Relaxed structures: Ca2Pd4AgSb3

One point defect at a time was put into Ca2Pd4AgSb3: Ag-on-Pd antisite (site 3 of 3); Pd-on-Sb antisite (4-fold site). The perfect cell has 30 atoms. Its lattice was held, and the atoms relaxed.

A neutral Ag-on-Pd antisite (site 3 of 3) in Ca2Pd4AgSb3 (P-4m2), 30-atom cell, relaxed in r2SCAN (VASP):
30
Lattice="4.4997 4.4997 0 -4.4997 8.9995 0 0 0 10.8065" pbc="T T T"
Pd -0.092 4.623 0.009
Pd 2.124 6.854 0.027
Pd -4.408 8.876 0.009
Pd -2.124 11.145 0.027
Sb 2.25 4.5 1.275
Sb -2.209 8.945 1.49
Sb 2.209 9.054 1.49
Ca 0 2.25 2.594
Ca 0.029 6.734 2.706
Ca -0.029 11.265 2.706
Pd 2.25 4.5 3.801
Pd -2.246 9.007 4.025
Pd 2.246 8.992 4.025
Sb 0.059 4.488 5.341
Sb 4.441 4.512 5.341
Ag 2.139 2.314 5.367
Ag 2.36 6.686 5.367
Sb 0 8.999 5.416
Ag -2.25 6.75 5.465
Pd 0.083 6.727 6.771
Pd -0.083 11.271 6.771
Ag 0 2.25 7.008
Ca -2.243 4.508 8.109
Ca -2.257 8.991 8.109
Ca 2.25 4.5 8.243
Sb -0.027 6.791 9.305
Sb 0.027 11.208 9.305
Sb 0 2.25 9.618
Pd -2.25 6.75 10.778
Pd 0 8.999 10.798

A neutral Ag-on-Pd antisite (site 3 of 3) in Ca2Pd4AgSb3 (P-4m2), 30-atom cell, relaxed in PBEsol (VASP):
30
Lattice="4.4419 4.4419 0 -4.4419 8.8838 0 0 0 10.7975" pbc="T T T"
Pd -0.109 4.58 0.012
Pd 2.081 6.785 0.026
Pd -4.333 8.746 0.012
Pd -2.081 10.983 0.026
Sb 2.221 4.442 1.249
Sb -2.17 8.819 1.501
Sb 2.17 8.949 1.501
Ca 0 2.221 2.592
Ca 0.038 6.639 2.727
Ca -0.038 11.129 2.727
Pd 2.221 4.442 3.764
Pd -2.22 4.439 4.019
Pd -2.222 8.887 4.019
Sb 0.069 4.415 5.338
Sb 4.373 4.469 5.338
Ag 2.088 2.29 5.357
Ag 2.354 6.594 5.357
Sb 0 8.884 5.413
Ag -2.221 6.663 5.475
Pd 0.1 6.633 6.761
Pd -0.1 11.134 6.761
Ag 0 2.221 7.045
Ca -2.205 4.445 8.088
Ca -2.237 8.881 8.088
Ca 2.221 4.442 8.23
Sb -0.033 6.709 9.278
Sb 0.033 11.059 9.278
Sb 0 2.221 9.641
Pd -2.221 6.663 10.762
Pd 0 8.884 10.783

A neutral Pd-on-Sb antisite (4-fold site) in Ca2Pd4AgSb3 (P-4m2), 30-atom cell, relaxed in r2SCAN (VASP):
{"group": "C222", "cell": {"a": 6.364, "b": 19.091, "c": 10.807}, "sites": [["Ag", "2c", 0, 0.5, 0.5], ["Ag", "4h", 0, 0.153, 0.5], ["Ca", "4k", 0.25, 0.25, 0.7417], ["Ca", "8l", 0.2441, 0.08, 0.2507], ["Pd", "2a", 0, 0, 0], ["Pd", "2b", 0, 0.5, 0], ["Pd", "2d", 0, 0, 0.5], ["Pd", "4g", 0, 0.1728, 0], ["Pd", "4g", 0, 0.3269, 0], ["Pd", "4k", 0.25, 0.25, 0.387], ["Pd", "8l", 0.2431, 0.4199, 0.6452], ["Sb", "4h", 0, 0.3413, 0.5], ["Sb", "4k", 0.25, 0.25, 0.1469], ["Sb", "8l", 0.2491, 0.4135, 0.8772]]}

A neutral Pd-on-Sb antisite (4-fold site) in Ca2Pd4AgSb3 (P-4m2), 30-atom cell, relaxed in PBEsol (VASP):
{"group": "C222", "cell": {"a": 6.282, "b": 18.845, "c": 10.797}, "sites": [["Ag", "2c", 0, 0.5, 0.5], ["Ag", "4h", 0, 0.1534, 0.5], ["Ca", "4k", 0.25, 0.25, 0.7396], ["Ca", "8l", 0.2431, 0.0795, 0.2534], ["Pd", "2a", 0, 0, 0], ["Pd", "2b", 0, 0.5, 0], ["Pd", "2d", 0, 0, 0.5], ["Pd", "4g", 0, 0.1728, 0], ["Pd", "4g", 0, 0.3268, 0], ["Pd", "4k", 0.25, 0.25, 0.3852], ["Pd", "8l", 0.2446, 0.4202, 0.6455], ["Sb", "4h", 0, 0.3413, 0.5], ["Sb", "4k", 0.25, 0.25, 0.1468], ["Sb", "8l", 0.2489, 0.4134, 0.8765]]}
